Tetragonal Zr3TiLi4 from first principles

This crystal was built from ZrAg (P4/nmm) by replacing Ag by Li, then replacing 25% of the Zr by Ti in an ordered pattern.

Method
The geometry is from PBEsol (VASP, 520 eV cutoff) under symmetry constraints. Values from the machine-learned potential PET-OMat-S follow a separate relaxation.

Computing times, on virtual CPUs of a shared server
Method | k-points | One run
PBEsol (VASP) | 9×9×9 | 4 min on 1 CPU
PET-OMat-S | n/a | under 1 s on 1 CPU
One run is the wall time to compute the 8-atom cell from scratch, at fixed geometry with those k-points, plus any analysis of its bands, orbitals and charges, which differs between methods.

The density of states is a broadened average over interpolated bands, and can be 20% or more from the value at the Fermi level itself.

Properties
Property | PBEsol | PET-OMat-S
Formation energy (eV/atom) | 0.111 | 0.097
Volume per atom (Å³) | 20.24 | 21.13
Bulk modulus (GPa) | n/a | 28
Density of states within 0.4 eV of E_F (states/eV per atom) | 0.82 | n/a
Shear modulus (GPa) | n/a | 17
Debye temperature from elasticity (K) | n/a | 264

It has no band gap in PBEsol.

Stability
At 0 K, local-orbital PW91 in the program SIESTA finds no imaginary vibration at the zone centre. In PBEsol it is unstable against its elements.

Structure
data_Zr3TiLi4
_symmetry_space_group_name_H-M 'I4mm'
_symmetry_Int_Tables_number 107
_cell_length_a 4.228
_cell_length_b 4.228
_cell_length_c 18.116
_cell_angle_alpha 90
_cell_angle_beta 90
_cell_angle_gamma 90
loop_
_atom_site_label
_atom_site_fract_x
_atom_site_fract_y
_atom_site_fract_z
Ti1 0 0 0.8058
Zr1 0 0 0.3132
Zr2 0 0.5 0.1938
Li1 0 0 0.0571
Li2 0 0 0.557
Li3 0 0.5 0.4397